Crystal record: HfTa2Cu3Zn6 (Cmm2)

HfTa2Cu3Zn6 was modelled from TaRhZn2 (P4mm) by replacing 33.3% of the Ta by Hf in an ordered pattern, then replacing Rh by Cu.

We optimised the atoms and lattice with plane-wave r2SCAN in our DFT code, keeping the symmetry. We then ran the hybrid HSE06 (our DFT code) on the result. For comparison we relaxed it with PBEsol (our DFT code) and the machine-learned potential PET-OMat-S.

Computing times, on virtual CPUs of a shared AMD EPYC server
Method | k-points | One run
r2SCAN (our DFT code) | 8×5×8 | 2.7 min on 1 CPU
r2SCAN (VASP) | 8×5×8 | not given
PBEsol (our DFT code) | 8×5×8 | 98 s on 1 CPU
r2SCAN (our DFT code, second run) | 8×5×8 | 2.1 min on 1 CPU
HSE06 (our DFT code) | 8×5×8 | 2 min on 12 CPUs
PET-OMat-S | n/a | under 1 s on 1 CPU
One run is the wall time to compute the 12-atom cell from scratch, at fixed geometry with those k-points, plus any analysis of its bands, orbitals and charges, which differs between methods.

HSE06 tends to make a metal's bands too wide and its moments too large, so a GGA is often nearer to measurement. The density of states is a broadened average over interpolated bands, and can be 20% or more from the value at the Fermi level itself.

The crystal is orthorhombic (Cmm2). Its primitive cell in POSCAR format:
HfTa2Cu3Zn6
1.0
-2.8712 -2.8712 0
0 0 -7.0706
5.7261 -2.8549 0
Zn Cu Hf Ta
6 3 1 2
Direct
0 0.5256 0
0.3354 0.5272 0.6709
0.6646 0.5272 0.3291
0.5 0.2813 0
0.8334 0.2869 0.6669
0.1666 0.2869 0.3331
0.5 0.7414 0
0.8319 0.736 0.6638
0.1681 0.736 0.3362
0 0.9993 0
0.3272 0.0048 0.6544
0.6728 0.0048 0.3456

Property | r2SCAN | HSE06 | PBEsol | PET-OMat-S
Formation energy (eV/atom) | −0.058 | n/a | −0.057 | −0.050
Volume per atom (Å³) | 14.52 | n/a | 14.30 | 15.02
Bulk modulus (GPa) | n/a | n/a | 135 | 114
Density of states within 0.4 eV of E_F (states/eV per atom) | 0.44 | 0.37 | 0.46 | n/a
Shear modulus (GPa) | n/a | n/a | 54 | 47
Debye temperature from elasticity (K) | n/a | n/a | 307 | 287
Highest phonon at Γ (cm⁻¹) | n/a | n/a | 214 | 197

It has no band gap in r2SCAN. It has none in HSE06 either.

At 0 K, PBEsol finds no imaginary vibration at the zone centre.